Relaxed structures: ZrNi2Si2

Biaxial strain was applied to ZrNi2Si2 in the (100) plane. Positive strain is tensile. The atoms and the rest of the lattice relaxed, so that the only stress is the imposed one.

ZrNi2Si2 (I4/mmm), relaxed in HSE06:
{"group": "I4/mmm", "cell": {"a": 3.759, "c": 9.555}, "sites": [["Ni", "4d", 0, 0.5, 0.25], ["Si", "4e", 0, 0, 0.3783], ["Zr", "2a", 0, 0, 0]]}

ZrNi2Si2 (I4/mmm), relaxed in HSE12:
{"group": "I4/mmm", "cell": {"a": 3.76, "c": 9.5}, "sites": [["Ni", "4d", 0, 0.5, 0.25], ["Si", "4e", 0, 0, 0.3776], ["Zr", "2a", 0, 0, 0]]}

ZrNi2Si2 (I4/mmm), -2% biaxial strain in the (100) plane, relaxed in r2SCAN:
{"group": "Immm", "cell": {"a": 3.675, "b": 3.818, "c": 9.449}, "sites": [["Ni", "4j", 0, 0.5, 0.2538], ["Si", "4i", 0, 0, 0.3786], ["Zr", "2a", 0, 0, 0]]}

ZrNi2Si2 (I4/mmm), -2% biaxial strain in the (100) plane, relaxed in PBEsol:
{"group": "Immm", "cell": {"a": 3.656, "b": 3.8, "c": 9.441}, "sites": [["Ni", "4j", 0, 0.5, 0.254], ["Si", "4i", 0, 0, 0.379], ["Zr", "2a", 0, 0, 0]]}

ZrNi2Si2 (I4/mmm), -2% biaxial strain in the (100) plane, relaxed in HSE06:
{"group": "Immm", "cell": {"a": 3.684, "b": 3.83, "c": 9.362}, "sites": [["Ni", "4j", 0, 0.5, 0.2544], ["Si", "4i", 0, 0, 0.3773], ["Zr", "2a", 0, 0, 0]]}

ZrNi2Si2 (I4/mmm), -2% biaxial strain in the (100) plane, relaxed in HSE12:
{"group": "Immm", "cell": {"a": 3.685, "b": 3.832, "c": 9.309}, "sites": [["Ni", "4j", 0, 0.5, 0.2545], ["Si", "4i", 0, 0, 0.3766], ["Zr", "2a", 0, 0, 0]]}

ZrNi2Si2 (I4/mmm), -1% biaxial strain in the (100) plane, relaxed in r2SCAN:
{"group": "Immm", "cell": {"a": 3.713, "b": 3.784, "c": 9.545}, "sites": [["Ni", "4j", 0, 0.5, 0.2519], ["Si", "4i", 0, 0, 0.379], ["Zr", "2a", 0, 0, 0]]}

ZrNi2Si2 (I4/mmm), -1% biaxial strain in the (100) plane, relaxed in PBEsol:
{"group": "Immm", "cell": {"a": 3.693, "b": 3.766, "c": 9.538}, "sites": [["Ni", "4j", 0, 0.5, 0.252], ["Si", "4i", 0, 0, 0.3794], ["Zr", "2a", 0, 0, 0]]}

ZrNi2Si2 (I4/mmm), -1% biaxial strain in the (100) plane, relaxed in HSE06:
{"group": "Immm", "cell": {"a": 3.721, "b": 3.794, "c": 9.458}, "sites": [["Ni", "4j", 0, 0.5, 0.2521], ["Si", "4i", 0, 0, 0.3778], ["Zr", "2a", 0, 0, 0]]}

ZrNi2Si2 (I4/mmm), -1% biaxial strain in the (100) plane, relaxed in HSE12:
{"group": "Immm", "cell": {"a": 3.723, "b": 3.795, "c": 9.404}, "sites": [["Ni", "4j", 0, 0.5, 0.2522], ["Si", "4i", 0, 0, 0.3771], ["Zr", "2a", 0, 0, 0]]}

ZrNi2Si2 (I4/mmm), +1% biaxial strain in the (100) plane, relaxed in r2SCAN:
{"group": "Immm", "cell": {"a": 3.717, "b": 3.788, "c": 9.738}, "sites": [["Ni", "4j", 0, 0.5, 0.2519], ["Si", "4i", 0, 0, 0.3797], ["Zr", "2a", 0, 0, 0]]}

ZrNi2Si2 (I4/mmm), +1% biaxial strain in the (100) plane, relaxed in PBEsol:
{"group": "Immm", "cell": {"a": 3.695, "b": 3.768, "c": 9.73}, "sites": [["Ni", "4j", 0, 0.5, 0.252], ["Si", "4i", 0, 0, 0.3802], ["Zr", "2a", 0, 0, 0]]}

ZrNi2Si2 (I4/mmm), +1% biaxial strain in the (100) plane, relaxed in HSE06:
{"group": "Immm", "cell": {"a": 3.724, "b": 3.797, "c": 9.649}, "sites": [["Ni", "4j", 0, 0.5, 0.2522], ["Si", "4i", 0, 0, 0.3787], ["Zr", "2a", 0, 0, 0]]}

ZrNi2Si2 (I4/mmm), +1% biaxial strain in the (100) plane, relaxed in HSE12:
{"group": "Immm", "cell": {"a": 3.725, "b": 3.798, "c": 9.594}, "sites": [["Ni", "4j", 0, 0.5, 0.2522], ["Si", "4i", 0, 0, 0.3781], ["Zr", "2a", 0, 0, 0]]}

ZrNi2Si2 (I4/mmm), +2% biaxial strain in the (100) plane, relaxed in r2SCAN:
{"group": "Immm", "cell": {"a": 3.683, "b": 3.826, "c": 9.834}, "sites": [["Ni", "4j", 0, 0.5, 0.2538], ["Si", "4i", 0, 0, 0.3801], ["Zr", "2a", 0, 0, 0]]}

ZrNi2Si2 (I4/mmm), +2% biaxial strain in the (100) plane, relaxed in PBEsol:
{"group": "Immm", "cell": {"a": 3.66, "b": 3.805, "c": 9.827}, "sites": [["Ni", "4j", 0, 0.5, 0.2541], ["Si", "4i", 0, 0, 0.3806], ["Zr", "2a", 0, 0, 0]]}

ZrNi2Si2 (I4/mmm), +2% biaxial strain in the (100) plane, relaxed in HSE06:
{"group": "Immm", "cell": {"a": 3.689, "b": 3.834, "c": 9.744}, "sites": [["Ni", "4j", 0, 0.5, 0.2544], ["Si", "4i", 0, 0, 0.3791], ["Zr", "2a", 0, 0, 0]]}

ZrNi2Si2 (I4/mmm), +2% biaxial strain in the (100) plane, relaxed in HSE12:
{"group": "Immm", "cell": {"a": 3.689, "b": 3.836, "c": 9.689}, "sites": [["Ni", "4j", 0, 0.5, 0.2546], ["Si", "4i", 0, 0, 0.3786], ["Zr", "2a", 0, 0, 0]]}

ZrNi2Si2 (I4/mmm), +2% biaxial strain in the (100) plane, other dimensions held, relaxed in r2SCAN:
{"group": "Immm", "cell": {"a": 3.751, "b": 3.826, "c": 9.834}, "sites": [["Ni", "4j", 0, 0.5, 0.252], ["Si", "4i", 0, 0, 0.3793], ["Zr", "2a", 0, 0, 0]]}

ZrNi2Si2 (I4/mmm), +2% biaxial strain in the (100) plane, other dimensions held, relaxed in PBEsol:
{"group": "Immm", "cell": {"a": 3.731, "b": 3.805, "c": 9.827}, "sites": [["Ni", "4j", 0, 0.5, 0.252], ["Si", "4i", 0, 0, 0.3798], ["Zr", "2a", 0, 0, 0]]}

ZrNi2Si2 (I4/mmm), +2% biaxial strain in the (100) plane, other dimensions held, relaxed in HSE06:
{"group": "Immm", "cell": {"a": 3.759, "b": 3.834, "c": 9.744}, "sites": [["Ni", "4j", 0, 0.5, 0.2522], ["Si", "4i", 0, 0, 0.3783], ["Zr", "2a", 0, 0, 0]]}

ZrNi2Si2 (I4/mmm), +2% biaxial strain in the (100) plane, other dimensions held, relaxed in HSE12:
{"group": "Immm", "cell": {"a": 3.761, "b": 3.836, "c": 9.689}, "sites": [["Ni", "4j", 0, 0.5, 0.2523], ["Si", "4i", 0, 0, 0.3777], ["Zr", "2a", 0, 0, 0]]}
